Relaxed structures: In2TeS

Biaxial strain was applied to In2TeS in the (010) plane. Positive strain is tensile. Indices refer to the conventional cell of the ordered crystal (Fmmm). The atoms and the rest of the lattice relaxed, so that the only stress is the imposed one.

In2TeS (Fmmm), unstable to distortion according to a learned potential, relaxed in r2SCAN (VASP):
{"group": "Fmmm", "cell": {"a": 6.984, "b": 11.746, "c": 11.77}, "sites": [["In", "8f", 0.25, 0.25, 0.25], ["In", "8g", 0.2341, 0, 0], ["S", "8i", 0, 0, 0.1612], ["Te", "8h", 0, 0.1802, 0.5]]}

In2TeS (Fmmm), +1% biaxial strain in the (010) plane, relaxed in r2SCAN (VASP):
{"group": "Fmmm", "cell": {"a": 7.055, "b": 11.666, "c": 11.888}, "sites": [["In", "8f", 0.25, 0.25, 0.25], ["In", "8g", 0.2334, 0, 0], ["S", "8i", 0, 0, 0.1592], ["Te", "8h", 0, 0.1804, 0.5]]}

In2TeS (Fmmm), +1% biaxial strain in the (010) plane, relaxed in PBEsol (VASP):
{"group": "Fmmm", "cell": {"a": 6.952, "b": 11.27, "c": 11.617}, "sites": [["In", "8f", 0.25, 0.25, 0.25], ["In", "8g", 0.2336, 0, 0], ["S", "8i", 0, 0, 0.1647], ["Te", "8h", 0, 0.1876, 0.5]]}

In2TeS (Fmmm), +2% biaxial strain in the (010) plane, relaxed in r2SCAN (VASP):
{"group": "Fmmm", "cell": {"a": 7.125, "b": 11.592, "c": 12.006}, "sites": [["In", "8f", 0.25, 0.25, 0.25], ["In", "8g", 0.2328, 0, 0], ["S", "8i", 0, 0, 0.1572], ["Te", "8h", 0, 0.1805, 0.5]]}

In2TeS (Fmmm), +2% biaxial strain in the (010) plane, relaxed in PBEsol (VASP):
{"group": "Fmmm", "cell": {"a": 7.021, "b": 11.199, "c": 11.732}, "sites": [["In", "8f", 0.25, 0.25, 0.25], ["In", "8g", 0.2329, 0, 0], ["S", "8i", 0, 0, 0.1626], ["Te", "8h", 0, 0.1877, 0.5]]}

In2TeS (Fmmm), +3% biaxial strain in the (010) plane, relaxed in r2SCAN (VASP):
{"group": "Fmmm", "cell": {"a": 7.195, "b": 11.521, "c": 12.124}, "sites": [["In", "8f", 0.25, 0.25, 0.25], ["In", "8g", 0.2322, 0, 0], ["S", "8i", 0, 0, 0.1553], ["Te", "8h", 0, 0.1806, 0.5]]}

In2TeS (Fmmm), +3% biaxial strain in the (010) plane, relaxed in PBEsol (VASP):
{"group": "Fmmm", "cell": {"a": 7.09, "b": 11.13, "c": 11.847}, "sites": [["In", "8f", 0.25, 0.25, 0.25], ["In", "8g", 0.2323, 0, 0], ["S", "8i", 0, 0, 0.1607], ["Te", "8h", 0, 0.1877, 0.5]]}

In2TeS (Fmmm), +3% biaxial strain in the (010) plane, other dimensions held, relaxed in r2SCAN (VASP):
{"group": "Fmmm", "cell": {"a": 7.195, "b": 11.748, "c": 12.124}, "sites": [["In", "8f", 0.25, 0.25, 0.25], ["In", "8g", 0.2325, 0, 0], ["S", "8i", 0, 0, 0.1549], ["Te", "8h", 0, 0.178, 0.5]]}

In2TeS (Fmmm), +3% biaxial strain in the (010) plane, other dimensions held, relaxed in PBEsol (VASP):
{"group": "Fmmm", "cell": {"a": 7.09, "b": 11.341, "c": 11.847}, "sites": [["In", "8f", 0.25, 0.25, 0.25], ["In", "8g", 0.2328, 0, 0], ["S", "8i", 0, 0, 0.1601], ["Te", "8h", 0, 0.1853, 0.5]]}
